Crystal record: Sr2Pt2Si5Ge (Amm2)

Sr2Pt2Si5Ge was modelled from SrIrGe3 (I4mm) by replacing Ir by Pt, then replacing 83.3% of the Ge by Si in an ordered pattern.

Structure relaxed by r2SCAN in a DFT program. Relaxed separately: the machine-learned potential SevenNet-l3i5 and the hybrid HSEsol.

Computing times, on virtual CPUs of a shared AMD EPYC server
Method | k-points | One run
r2SCAN | 8×8×7 | 2.6 min on 1 CPU
HSE06 | 8×8×7 | 92 s on 12 CPUs
HSEsol | 8×8×7 | 88 s on 12 CPUs
SevenNet-l3i5 | n/a | under 1 s on 1 CPU
One run is the wall time to compute the 10-atom cell from scratch, at fixed geometry with those k-points, plus any analysis of its bands, orbitals and charges, which differs between methods.

HSEsol tends to make a metal's bands too wide and its moments too large, so a GGA is often nearer to measurement. HSEsol is HSE06's screened hybrid on PBEsol in place of PBE. The density of states is a broadened average over interpolated bands, and can be 20% or more from the value at the Fermi level itself.

The crystal is orthorhombic (Amm2). Its primitive cell in POSCAR format:
Sr2Pt2Si5Ge
1.0
-4.9947 0 -3.0704
4.9947 0 -3.0704
0 -6.149 0
Si Ge Sr Pt
5 1 2 2
Direct
0.0985 0.9015 0.5
0.9988 0.5156 0.2582
0.4844 0.0012 0.7418
0.9988 0.5156 0.7418
0.4844 0.0012 0.2582
0.601 0.399 0
0.5007 0.4993 0.5
0.9962 0.0038 0
0.8524 0.1476 0.5
0.3466 0.6534 0

Property | r2SCAN | SevenNet-l3i5 | HSEsol
Formation energy (eV/atom) | −0.686 | −0.657 | n/a
Volume per atom (Å³) | 18.86 | 19.27 | 18.31
Bulk modulus (GPa) | n/a | 91 | n/a
Density of states within 0.4 eV of E_F (states/eV per atom) | 0.29 | n/a | 0.25

It has no band gap in r2SCAN. It has none in HSE06 or HSEsol either.

At 0 K, r2SCAN finds no imaginary vibration at the zone centre.